Relaxed structures: TaNbW2O8

In TaNbW2O8, every O atom was replaced by S or Se. Each began in the structure of TaNbW2O8, and the atoms and the lattice relaxed within its symmetry.

TaNbW2O8 (Cmmm), relaxed in LDA (VASP):
{"group": "Cmmm", "cell": {"a": 6.914, "b": 6.962, "c": 5.586}, "sites": [["Nb", "2b", 0, 0.5, 0], ["O", "4i", 0, 0.2192, 0], ["O", "4j", 0, 0.2033, 0.5], ["O", "8o", 0.2162, 0.5, 0.2533], ["Ta", "2c", 0, 0.5, 0.5], ["W", "4k", 0, 0, 0.2274]]}
